Relaxed structures: TiO2

Biaxial strain was applied to TiO2 in the (11-20) plane. Positive strain is tensile. The atoms and the rest of the lattice relaxed, so that the only stress is the imposed one.

TiO2 (P3221), -2.4% biaxial strain in the (11-20) plane, relaxed in PBEsol (VASP):
{"group": "C2", "cell": {"a": 9.657, "b": 5.657, "c": 6.123, "beta": 90.0}, "sites": [["O", "4c", 0.0786, 0.3397, 0.794], ["O", "4c", 0.1315, 0.7063, 0.1274], ["O", "4c", 0.2098, 0.9543, 0.5337], ["Ti", "2a", 0, 0.5252, 0], ["Ti", "4c", 0.2361, 0.2371, 0.6656]]}

TiO2 (P3221), -1.2% biaxial strain in the (11-20) plane, relaxed in PBEsol (VASP):
{"group": "C2", "cell": {"a": 9.776, "b": 5.678, "c": 6.199, "beta": 90.0}, "sites": [["O", "4c", 0.0873, 0.3348, 0.8057], ["O", "4c", 0.124, 0.6996, 0.1392], ["O", "4c", 0.2113, 0.9656, 0.5258], ["Ti", "2a", 0, 0.5187, 0], ["Ti", "4c", 0.2403, 0.2406, 0.6661]]}

TiO2 (P3221), +1.2% biaxial strain in the (11-20) plane, relaxed in PBEsol (VASP):
{"group": "C2", "cell": {"a": 10.013, "b": 5.623, "c": 6.349, "beta": 90.0}, "sites": [["O", "4c", 0.1066, 0.3202, 0.8336], ["O", "4c", 0.1076, 0.6813, 0.1649], ["O", "4c", 0.2135, 0.9984, 0.5012], ["Ti", "2a", 0, 0.5008, 0], ["Ti", "4c", 0.2497, 0.2496, 0.6697]]}

TiO2 (P3221), +2.4% biaxial strain in the (11-20) plane, relaxed in PBEsol (VASP):
{"group": "C2", "cell": {"a": 10.132, "b": 5.534, "c": 6.424, "beta": 90.0}, "sites": [["O", "4c", 0.1079, 0.3202, 0.8351], ["O", "4c", 0.1079, 0.6801, 0.1647], ["O", "4c", 0.2144, 0.9997, 0.5002], ["Ti", "2a", 0, 0.5001, 0], ["Ti", "4c", 0.25, 0.2499, 0.6725]]}

TiO2 (P3221), +2.4% biaxial strain in the (11-20) plane, other dimensions held, relaxed in PBEsol (VASP):
{"group": "C2", "cell": {"a": 10.132, "b": 5.713, "c": 6.424, "beta": 90.0}, "sites": [["O", "4c", 0.1086, 0.3253, 0.8337], ["O", "4c", 0.1091, 0.6749, 0.1655], ["O", "4c", 0.2174, 0.9997, 0.5002], ["Ti", "2a", 0, 0.5001, 0], ["Ti", "4c", 0.2499, 0.2499, 0.6692]]}
